Relaxed structures: LiInSn2O6

In LiInSn2O6, every Sn atom was replaced by Si, Hf or Pb. Each began in the structure of LiInSn2O6, and the atoms and the lattice relaxed within its symmetry.

LiInPb2O6 (Pmm2), held on the lattice of LiInSn2O6, relaxed in PBEsol (VASP):
{"group": "Pmm2", "cell": {"a": 3.453, "b": 7.924, "c": 5.038}, "sites": [["In", "1a", 0, 0, 0.8556], ["Li", "1b", 0, 0.5, 0.6678], ["O", "1c", 0.5, 0, 0.5699], ["O", "1d", 0.5, 0.5, 0.4617], ["O", "2g", 0, 0.2568, 0.6308], ["O", "2h", 0.5, 0.1663, 0.0089], ["Pb", "2h", 0.5, 0.2428, 0.3925]]}
